Relaxed structures: V2Fe3Ge

One point defect at a time was put into V2Fe3Ge: V vacancy; Fe vacancy. The perfect cell has 36 atoms. Its lattice was held, and the atoms relaxed.

V2Fe3Ge (P63/mmc), spin-polarized, relaxed in r2SCAN:
{"group": "P6_3/mmc", "cell": {"a": 4.693, "c": 7.791}, "sites": [["Fe", "6h", 0.1725, 0.3451, 0.25], ["Ge", "2a", 0, 0, 0], ["V", "4f", "1/3", "2/3", 0.5663]]}

V2Fe3Ge (P63/mmc), spin-polarized, relaxed in PBEsol:
{"group": "P6_3/mmc", "cell": {"a": 4.665, "c": 7.582}, "sites": [["Fe", "6h", 0.1742, 0.3485, 0.25], ["Ge", "2a", 0, 0, 0], ["V", "4f", "1/3", "2/3", 0.5696]]}

A neutral V vacancy in V2Fe3Ge (P63/mmc), 36-atom cell, spin-polarized, relaxed in r2SCAN (doubtful):
{"group": "P31m", "cell": {"a": 8.128, "c": 7.791}, "sites": [["Fe", "3c", 0, 0.4943, 0.2468], ["Fe", "3c", 0, 0.8386, 0.748], ["Fe", "6d", 0.161, 0.3354, 0.2497], ["Fe", "6d", 0.171, 0.6664, 0.7544], ["Ge", "3c", 0, 0.665, 0.5011], ["Ge", "3c", 0, 0.6769, 0.0027], ["V", "1a", 0, 0, 0.4273], ["V", "2b", "1/3", "2/3", 0.068], ["V", "2b", "1/3", "2/3", 0.4494], ["V", "3c", 0, 0.331, 0.9243], ["V", "3c", 0, 0.3339, 0.5583]]}

A neutral V vacancy in V2Fe3Ge (P63/mmc), 36-atom cell, spin-polarized, relaxed in PBEsol (doubtful):
{"group": "P31m", "cell": {"a": 8.08, "c": 7.582}, "sites": [["Fe", "3c", 0, 0.4935, 0.2456], ["Fe", "3c", 0, 0.8422, 0.7418], ["Fe", "6d", 0.1594, 0.3344, 0.2537], ["Fe", "6d", 0.1734, 0.6662, 0.7534], ["Ge", "3c", 0, 0.6608, 0.5008], ["Ge", "3c", 0, 0.6819, 0.0012], ["V", "1a", 0, 0, 0.4137], ["V", "2b", "1/3", "2/3", 0.0644], ["V", "2b", "1/3", "2/3", 0.4315], ["V", "3c", 0, 0.3309, 0.5693], ["V", "3c", 0, 0.3425, 0.9352]]}

A neutral Fe vacancy in V2Fe3Ge (P63/mmc), 36-atom cell, spin-polarized, relaxed in r2SCAN (doubtful):
{"group": "Amm2", "cell": {"a": 7.791, "b": 14.078, "c": 8.128}, "sites": [["Fe", "2a", 0, 0, 0.8328], ["Fe", "4d", 0, 0.0806, 0.0759], ["Fe", "4d", 0, 0.0856, 0.5794], ["Fe", "4d", 0, 0.1685, 0.3373], ["Fe", "4d", 0, 0.248, 0.5821], ["Fe", "4e", 0.5, 0.0801, 0.2885], ["Fe", "4e", 0.5, 0.0863, 0.7484], ["Fe", "4e", 0.5, 0.1634, 0.9955], ["Fe", "4e", 0.5, 0.2471, 0.7554], ["Ge", "4c", 0.2618, 0, 0.6462], ["Ge", "8f", 0.2523, 0.1621, 0.168], ["V", "4c", 0.1717, 0, 0.325], ["V", "4c", 0.313, 0, 0.9963], ["V", "8f", 0.1806, 0.1625, 0.8352], ["V", "8f", 0.306, 0.1723, 0.5005]]}

A neutral Fe vacancy in V2Fe3Ge (P63/mmc), 36-atom cell, spin-polarized, relaxed in PBEsol:
{"group": "Amm2", "cell": {"a": 7.582, "b": 13.994, "c": 8.08}, "sites": [["Fe", "2a", 0, 0, 0.8315], ["Fe", "4d", 0, 0.0802, 0.0733], ["Fe", "4d", 0, 0.0867, 0.5798], ["Fe", "4d", 0, 0.1692, 0.3395], ["Fe", "4d", 0, 0.2477, 0.5806], ["Fe", "4e", 0.5, 0.0779, 0.2958], ["Fe", "4e", 0.5, 0.086, 0.7547], ["Fe", "4e", 0.5, 0.1628, 0.9967], ["Fe", "4e", 0.5, 0.2447, 0.7564], ["Ge", "4c", 0.2673, 0, 0.6372], ["Ge", "8f", 0.2543, 0.1618, 0.1708], ["V", "4c", 0.1684, 0, 0.3253], ["V", "4c", 0.3148, 0, 0.9922], ["V", "8f", 0.1837, 0.1641, 0.8323], ["V", "8f", 0.3095, 0.1735, 0.5002]]}
